Relaxed structures: MgZn2O3

One point defect at a time was put into MgZn2O3: O vacancy (site 2 of 3); O vacancy (site 3 of 3); O interstitial. The perfect cell has 24 atoms. Its lattice was held, and the atoms relaxed.

MgZn2O3 (P21), relaxed in PBEsol (VASP):
{"group": "P2_1", "cell": {"a": 3.261, "b": 5.186, "c": 8.571, "beta": 100.97}, "sites": [["Mg", "2a", 0.443, 0.4998, 0.8858], ["O", "2a", 0.1108, 0.1171, 0.2216], ["O", "2a", 0.2219, 0.6208, 0.444], ["O", "2a", 0.4456, 0.1179, 0.8909], ["Zn", "2a", 0.1105, 0.4994, 0.2215], ["Zn", "2a", 0.2226, 0.0042, 0.4449]]}

MgZn2O3 (started in P21), relaxed in LDA (SIESTA):
{"group": "Cmc2_1", "cell": {"a": 3.236, "b": 16.689, "c": 5.098}, "sites": [["Mg", "4a", 0, 0.4427, 0.4984], ["O", "4a", 0, 0.1118, 0.8832], ["O", "4a", 0, 0.2223, 0.3797], ["O", "4a", 0, 0.4448, 0.8851], ["Zn", "4a", 0, 0.1114, 0.4994], ["Zn", "4a", 0, 0.2231, 0.9951]]}

A neutral O vacancy (site 2 of 3) in MgZn2O3 (P21), 24-atom cell, relaxed in PBEsol (VASP):
23
Lattice="-3.261 0 5.1856 -3.261 0 -5.1856 -1.6305 -8.4146 0" pbc="T T T"
O -4.891 -4.69 -3.341
O -3.265 -1.843 -3.192
Zn -3.281 -3.75 -2.661
Zn -4.889 -6.525 -2.611
Mg -4.9 -0.939 -2.573
O -6.543 -3.759 -0.658
O -3.243 -3.758 -0.661
O -4.892 -6.535 -0.634
O -4.899 -0.901 -0.583
O -1.622 -0.881 -0.595
Zn -1.631 -4.897 -0.182
Mg -6.472 -7.444 0.042
Mg -3.307 -7.432 0.045
Zn -4.892 -4.654 -0.025
Zn -6.536 -1.896 0.007
Zn -3.246 -1.894 -0.004
O -6.478 -7.455 2.019
O -3.304 -7.453 2.025
O -4.894 -4.684 1.952
O -3.257 -1.859 1.981
Zn -3.242 -3.757 2.527
Mg -4.883 -0.944 2.6
Zn -4.893 -6.475 2.867

A neutral O vacancy (site 2 of 3) in MgZn2O3 (P21), 24-atom cell, relaxed in LDA (SIESTA):
23
Lattice="-3.2356 0 5.0975 -3.2356 0 -5.0975 -1.6178 -8.3447 0" pbc="T T T"
O -4.851 -4.648 -3.288
O -3.241 -1.846 -3.137
Zn -4.851 -6.457 -2.563
Zn -3.256 -3.73 -2.616
Mg -4.862 -0.933 -2.54
O -4.855 -6.462 -0.619
O -6.494 -3.739 -0.642
O -3.214 -3.736 -0.643
O -4.861 -0.906 -0.555
O -1.609 -0.882 -0.574
Zn -1.618 -4.857 -0.185
Mg -6.445 -7.361 0.021
Mg -3.262 -7.35 0.025
Zn -4.853 -4.605 -0.022
Zn -6.489 -1.892 -0.003
Zn -3.217 -1.884 -0.013
O -4.855 -4.645 1.931
O -3.23 -1.862 1.949
O -6.429 -7.376 1.999
O -3.277 -7.375 2.006
Zn -3.214 -3.738 2.482
Mg -4.845 -0.939 2.54
Zn -4.856 -6.417 2.819

A neutral O vacancy (site 3 of 3) in MgZn2O3 (P21), 24-atom cell, relaxed in PBEsol (VASP):
23
Lattice="-3.261 0 5.1856 -3.261 0 -5.1856 -1.6305 -8.4146 0" pbc="T T T"
O -4.892 -4.656 -3.214
O -3.243 -1.911 -3.194
Zn -4.892 -6.527 -2.562
Zn -3.153 -3.832 -2.646
Mg -4.901 -0.984 -2.607
O -4.889 -6.508 -0.572
O -6.498 -3.772 -0.635
O -3.284 -3.771 -0.637
O -4.891 -0.915 -0.616
O -1.63 -0.921 -0.602
Mg -6.531 -7.438 -0.02
Mg -3.251 -7.439 -0.008
Zn -1.631 -4.671 -0.009
Zn -6.515 -1.888 -0.006
Zn -3.267 -1.886 -0.009
Zn -4.891 -4.666 0.184
O -6.5 -7.45 1.981
O -3.278 -7.47 1.99
O -3.279 -1.931 1.989
Zn -4.887 -6.341 2.512
Zn -3.382 -3.847 2.537
Mg -4.881 -0.945 2.588
O -4.893 -6.529 4.513

A neutral O vacancy (site 3 of 3) in MgZn2O3 (P21), 24-atom cell, relaxed in LDA (SIESTA):
23
Lattice="-3.2356 0 5.0975 -3.2356 0 -5.0975 -1.6178 -8.3447 0" pbc="T T T"
O -4.854 -4.607 -3.148
O -3.212 -1.917 -3.137
Zn -3.113 -3.817 -2.608
Mg -4.863 -0.986 -2.577
Zn -4.855 -6.455 -2.521
O -4.85 -6.436 -0.555
O -6.448 -3.753 -0.622
O -3.259 -3.75 -0.625
O -4.853 -0.92 -0.591
O -1.616 -0.926 -0.575
Mg -6.484 -7.368 -0.035
Mg -3.223 -7.37 -0.019
Zn -1.619 -4.622 0.003
Zn -6.463 -1.89 -0.015
Zn -3.242 -1.887 -0.018
Zn -4.852 -4.619 0.195
O -6.45 -7.368 1.961
O -3.255 -7.392 1.974
O -3.258 -1.938 1.955
Zn -4.85 -6.257 2.451
Zn -3.369 -3.832 2.488
Mg -4.841 -0.936 2.532
O -4.856 -6.451 4.427

A neutral O interstitial in MgZn2O3 (P21), 24-atom cell, relaxed in PBEsol (VASP):
25
Lattice="-3.261 0 5.1856 -3.261 0 -5.1856 -1.6305 -8.4146 0" pbc="T T T"
O -3.75 -7.715 -3.477
O -4.918 -4.629 -3.29
O -3.328 -1.909 -3.278
Zn -5.064 -6.464 -2.713
Zn -3.283 -3.75 -2.676
O -4.874 -6.547 -0.759
O -4.934 -0.926 -0.836
O -3.267 -3.77 -0.709
O -6.499 -3.711 -0.719
O -1.696 -1.025 -0.57
Mg -3.168 -7.449 -0.322
Mg -6.441 -7.511 -0.163
Zn -4.903 -4.691 -0.133
Zn -1.608 -4.595 -0.075
Zn -3.379 -1.898 -0.102
Zn -6.505 -1.847 -0.06
O -3.282 -7.46 1.696
O -4.897 -4.6 1.845
O -3.362 -1.864 1.862
Mg -1.715 -0.914 2.345
Zn -3.261 -3.676 2.498
Zn -4.562 -6.32 2.596
Mg -4.971 -1.097 2.634
O -5.966 -7.614 2.763
O -4.719 -6.449 4.567

A neutral O interstitial in MgZn2O3 (P21), 24-atom cell, relaxed in LDA (SIESTA):
25
Lattice="-3.2356 0 5.0975 -3.2356 0 -5.0975 -1.6178 -8.3447 0" pbc="T T T"
O -3.729 -7.676 -3.415
O -4.883 -4.585 -3.232
O -3.309 -1.909 -3.215
Zn -4.998 -6.404 -2.678
Zn -3.263 -3.731 -2.63
O -4.904 -0.927 -0.838
O -4.819 -6.477 -0.749
O -6.447 -3.675 -0.708
O -3.241 -3.743 -0.69
O -1.69 -1.016 -0.504
Mg -3.127 -7.371 -0.314
Mg -6.37 -7.453 -0.173
Zn -4.868 -4.644 -0.136
Zn -1.591 -4.54 -0.077
Zn -3.378 -1.892 -0.11
Zn -6.445 -1.835 -0.058
O -3.249 -7.37 1.68
O -4.864 -4.55 1.815
O -3.357 -1.858 1.828
Mg -1.717 -0.902 2.258
Zn -3.235 -3.65 2.445
Zn -4.538 -6.257 2.545
Mg -4.945 -1.116 2.62
O -5.907 -7.569 2.714
O -4.664 -6.378 4.495
